Crystal record: Si3GeGa2 (F222)

This crystal was built from Si3GeSn2 (F222; itself made from Sn by substitution) by replacing Sn by Ta, then replacing Ta by Ga.

How was it computed?
r2SCAN: meta-GGA DFT (our DFT code), gave the structure
PBE: plane-wave DFT (our DFT code), relaxed for itself
PET-OMat-S: machine-learned potential, relaxed for itself

Computing times, on virtual CPUs of a shared Intel Xeon (Granite Rapids) server
Method | k-points | One run
r2SCAN (our DFT code) | 15×15×15 | 2.9 min on 4 CPUs
r2SCAN (VASP) | 15×15×15 | not given
PBE (our DFT code) | 15×15×15 | 3.3 min on 2 CPUs
PET-OMat-S | n/a | under 1 s on 1 CPU
One run is the wall time to compute the 6-atom cell from scratch, at fixed geometry with those k-points, plus any analysis of its bands, orbitals and charges, which differs between methods.

The cell's proportions changed by 64% as it relaxed. A machine-learned potential finds that this structure, once disturbed, distorts and gains at least 12 meV per atom. The density of states is a broadened average over interpolated bands, and can be 20% or more from the value at the Fermi level itself.

What does the calculation predict?
Property | Method and value
Formation energy (eV/atom) | r2SCAN gives 0.338, PBE gives 0.229, PET-OMat-S gives 0.237
Volume per atom (Å³) | r2SCAN gives 16.85, PBE gives 17.28, PET-OMat-S gives 17.25
Density of states at E_F (states/eV per atom) | r2SCAN gives 0.34, PBE gives 0.38

It has no band gap in r2SCAN.

What is known of its stability?
At 0 K, PET-OMat-S finds it unstable, with imaginary vibration at the zone centre (down to 46i cm⁻¹). In r2SCAN it is unstable against its elements.

Where are the atoms?
data_Si3GeGa2
_symmetry_space_group_name_H-M 'F222'
_symmetry_Int_Tables_number 22
_cell_length_a 2.769
_cell_length_b 6.852
_cell_length_c 21.315
_cell_angle_alpha 90
_cell_angle_beta 90
_cell_angle_gamma 90
loop_
_atom_site_label
_atom_site_fract_x
_atom_site_fract_y
_atom_site_fract_z
Si1 0.25 0.25 0.0765
Si2 0 0 0.5
Ge1 0.25 0.25 0.75
Ga1 0 0 0.1611